Relaxed structures: BiFeO3

Biaxial strain was applied to BiFeO3 in the (001) plane. Positive strain is tensile. Indices refer to the conventional cell of the ordered crystal (P4mm). The atoms and the rest of the lattice relaxed, so that the only stress is the imposed one.

BiFeO3 (P4mm), -1.5% biaxial strain in the (001) plane, spin-polarized, relaxed in rev-vdW-DF2 (VASP):
{"group": "P4mm", "cell": {"a": 3.659, "c": 4.837}, "sites": [["Bi", "1b", 0.5, 0.5, 0.9626], ["Fe", "1a", 0, 0, 0.524], ["O", "1a", 0, 0, 0.139], ["O", "2c", 0, 0.5, 0.6662]]}

BiFeO3 (P4mm), +1.5% biaxial strain in the (001) plane, spin-polarized, relaxed in rev-vdW-DF2 (VASP):
{"group": "P4mm", "cell": {"a": 3.77, "c": 4.652}, "sites": [["Bi", "1b", 0.5, 0.5, 0.9614], ["Fe", "1a", 0, 0, 0.5323], ["O", "1a", 0, 0, 0.135], ["O", "2c", 0, 0.5, 0.6647]]}
